Magnetic moments of Dy5Mn4Co15B6 (P6/mmm)

The starting structure is that of Pr5Co19B6 (P6/mmm), with Pr replaced by Dy, and the Co on one of its sites replaced by Mn.

Method
VASP relaxed the atoms and the lattice in PBE, with PBE PAW potentials (B, Mn_pv, Co, Dy_3), a 520 eV cutoff, Gaussian smearing of 0.1 eV and 6×6×2 k-points along the computed cell's own vectors. The spins are collinear and spin–orbit coupling is left out, so no moment has an orbital part. An atom's moment is the part within a sphere round it, so the atoms' moments needn't add up to the cell's. In a test, such moments on V to Ni lay typically 0.2 to 0.4 μB from measured ordered moments. In a test, a search of spin orders like the one below ended with antiparallel spins for three in four known antiferromagnets, and with parallel ones for seven in eight ferromagnets.

Computing times, on virtual CPUs of a shared server
Method | k-points | Work | Runs | Total CPU time
PBE (VASP) | 6×6×2 | 1 cell of 30 atoms, relaxed | 6 | 8 h
A total includes any relaxation, mostly from another method's geometry, and further runs for band edges, spin states, other properties or references, whose cells and meshes can differ.

The 4f electrons of Dy are frozen in the core, as in Dy³⁺, so no computed moment includes theirs. By Hund's rules the free ion has 10 μB, from spin and orbit together, and a crystal's field can lower that. The PBE formation energy is against the pure elements, each relaxed by the same method, and has no fitted corrections. In a test on known compounds, such values lay typically 0.05 eV per atom from measured enthalpies, and over 0.18 in one case of ten. It doesn't show whether the crystal is stable against other compounds.

Structure
The crystal is hexagonal (P6/mmm). Its 30-atom cell in fractional coordinates:
a, b, c = 5.065, 5.065, 16.485 Å; α, β, γ = 90°, 90°, 120°
B 0.6667 0.3333 0.5
B 0.3333 0.6667 0.5
B 0.6667 0.3333 0.0876
B 0.3333 0.6667 0.0876
B 0.3333 0.6667 0.9124
B 0.6667 0.3333 0.9124
Mn 0.6667 0.3333 0.2935
Mn 0.3333 0.6667 0.2935
Mn 0.3333 0.6667 0.7065
Mn 0.6667 0.3333 0.7065
Co 0 0.5 0.4145
Co 0.5 0 0.4145
Co 0.5 0.5 0.4145
Co 0 0.5 0.5855
Co 0.5 0 0.5855
Co 0.5 0.5 0.5855
Co 0 0.5 0.172
Co 0.5 0 0.172
Co 0.5 0.5 0.172
Co 0 0.5 0.828
Co 0.5 0 0.828
Co 0.5 0.5 0.828
Co 0 0.5 0
Co 0.5 0 0
Co 0.5 0.5 0
Dy 0 0 0.5
Dy 0 0 0.2966
Dy 0 0 0.7034
Dy 0 0 0.094
Dy 0 0 0.906

Spin moments in μB, without the 4f electrons of Dy, in the same order of atoms:
PBE: 0.00 0.00 −0.01 0.01 −0.01 0.01 2.97 −2.97 2.97 −2.97 0.00 0.00 0.00 0.00 0.00 0.00 0.00 0.00 0.00 0.00 0.00 0.00 0.00 0.00 0.00 0.00 0.00 0.00 0.00 0.00

Results
Net spin moment of the 30-atom cell, without the 4f electrons of Dy: PBE gives 0.00 μB
Formation energy: PBE gives −0.360 eV/atom
Volume: PBE gives 12.21 Å³ per atom

In PBE the state given has antiparallel spins that cancel, and no gap or one of under 0.1 eV. Its spins started with sizes of 4 μB on Mn. The crystal was first relaxed from a start with parallel spins, and two other patterns of signs were then tried at that geometry. The lower lay 53 meV per atom of Mn below the first state, so it was relaxed in its turn and is the one given. The first had parallel spins, with a net moment of 13.72 μB for this cell. An order that wasn't tried may lie lower. The relaxation kept the symmetry of the atoms and their starting spins. Any distortions of under 0.02 Å were then averaged out.